Computed properties of Ag7Au2Sn3 (P3m1)

Ag7Au2Sn3 was derived from Ag7Cu2Sn3 (P3m1; itself made from Ag3Sn by substitution) by replacing Cu by Au.

VASP relaxed the cell in PBEsol, with PBE PAW potentials (Ag, Sn_d, Au), a 500 eV cutoff, Gaussian smearing of 0.1 eV. A copy was also relaxed with the machine-learned potential PET-OMat-S.

Computing times, on virtual CPUs of a shared Intel Xeon server
Method | k-points | One run
PBEsol (VASP) | 12×12×1 | 2.8 min on 2 CPUs
r2SCAN (VASP) | 12×12×1 | 41 min on 2 CPUs
PET-OMat-S | n/a | under 1 s on 1 CPU
One run is the wall time to compute the 12-atom cell from scratch, at fixed geometry with those k-points, plus any analysis of its bands, orbitals and charges, which differs between methods.

The density of states is a broadened average over interpolated bands, and can be 20% or more from the value at the Fermi level itself.

The crystal is trigonal (P3m1). Its primitive cell in POSCAR format:
Ag7Au2Sn3
1.0
3.0282 0 0
-1.5141 2.6225 0
0 0 28.3862
Au Ag Sn
2 7 3
Direct
0 0 0.1665
0.6667 0.3333 0.7544
0.6667 0.3333 0.0873
0.6667 0.3333 0.2456
0 0 0.4995
0.6667 0.3333 0.4206
0.6667 0.3333 0.5785
0 0 0.834
0.6667 0.3333 0.9127
0 0 0.0002
0 0 0.3328
0 0 0.6678

Property | PBEsol | PET-OMat-S
Formation energy (eV/atom) | 0.063 | 0.045
Volume per atom (Å³) | 18.79 | 20.01
Density of states within 0.4 eV of E_F (states/eV per atom) | 0.31 | n/a

It has no band gap in PBEsol.

At 0 K, PET-OMat-S finds a vibration that is very soft or unstable. In PBEsol it is unstable against its elements.